Orthorhombic RbKO2 from first principles

RbKO2 was derived from KO (Cmce) by making a 1 + 1 superlattice of K and Rb (001) planes.

We optimised the atoms and lattice with plane-wave r2SCAN in VASP, keeping the symmetry. We then ran the hybrid HSE06 (Quantum ESPRESSO) on the result. For comparison we relaxed it with PBEsol (VASP) and the machine-learned potential SevenNet-0.

Computing times, on virtual CPUs of a shared Intel Xeon server
Method | k-points | One run
r2SCAN (VASP) | 5×5×4 | not given
PBEsol (VASP) | 5×5×4 | not given
rSCAN (VASP) | 5×5×4 | not given
mBEEF (VASP) | 5×5×4 | not given
PBE0 (VASP) | 3×3×2 | not given
HSE06 (Quantum ESPRESSO) | 3×3×2 | 2.4 min on 12 CPUs
HSE06+BSE (VASP) | 5×5×4 | not given
SevenNet-0 | n/a | under 1 s on 1 CPU
One run is the wall time to compute the 8-atom cell from scratch, at fixed geometry with those k-points, plus any analysis of its bands, orbitals and charges, which differs between methods. The time of a method with +BSE in its name includes its semilocal bands and screening, but not the run whose gap it borrows.

Optical values are for the mean permittivity over polarisations, from direct transitions, broadened by 0.1 eV or more, and lack excitons, local fields and phonons. They have a k-mesh of their own (8×8×6), which can leave them a few per cent off. For HSE06 they come from the transitions of r2SCAN, all moved by the difference between the direct gaps, which can jump by a few tenths of an eV where that gap changes its k-point or its bands. The onset of absorption is not the band gap. In tests on known crystals, it was typically 23% too low in PBEsol and 8% too low in r2SCAN, but 9% too high with the hybrid HSE06. In tests on transparent crystals, the index at 589 nm was typically 11% too high in PBEsol and 6% too high in r2SCAN, and 3 or 4% off with the hybrid HSE06. In tests on known crystals, the index and extinction at 193 nm were typically 0.1 off, and at times 0.6. A method whose gap is too narrow can find absorption in a crystal that is really transparent at that wavelength.

data_RbKO2
_symmetry_space_group_name_H-M 'Aem2'
_symmetry_Int_Tables_number 39
_cell_length_a 6.632
_cell_length_b 6.908
_cell_length_c 7.144
_cell_angle_alpha 90
_cell_angle_beta 90
_cell_angle_gamma 90
loop_
_atom_site_label
_atom_site_fract_x
_atom_site_fract_y
_atom_site_fract_z
O1 0.167 0.25 0.1646
O2 0.3025 0.25 0.3356
Rb1 0.5 0 0.0894
K1 0 0 0.4103

Rb has 6 O at 2.79 to 2.85 Å; K has 6 O at 2.70 to 2.74 Å.

Property | r2SCAN | HSE06 | PBEsol | SevenNet-0
Band gap (eV) | 2.77 | 3.84 | 2.31 | n/a
Formation energy (eV/atom) | −1.185 | n/a | −1.107 | −1.053
Volume per atom (Å³) | 20.45 | n/a | 20.08 | 21.35
Onset of strong absorption (10 per μm), in eV | 3.66 | 4.66 | 3.28 | n/a
Reflectance at 589 nm (%) | 6.5 | 5.5 | 8.2 | n/a
Refractive index at 589 nm | 1.69 | 1.61 | 1.80 | n/a
Extinction coefficient at 193 nm | 0.24 | 0.13 | 0.39 | n/a
Bulk modulus (GPa) | n/a | n/a | 34 | 32

In r2SCAN the gap is indirect; the valence edge is mainly O p. Excitons were added by the Bethe-Salpeter equation (HSE06+BSE, in VASP), on r2SCAN bands moved rigidly to the gap of HSE06. In tests, such excitons' binding energies lay 10 to 90% above those of published calculations. The ions are held still. In a polar crystal their screening weakens the real binding, at times severalfold if it is well under 1 eV. In HSE06+BSE, the lowest direct exciton's binding energy is 2.62 eV. The binding energy counts from the smallest direct gap, and that exciton is dark or weak.

At 0 K, PBEsol finds no imaginary vibration at the zone centre.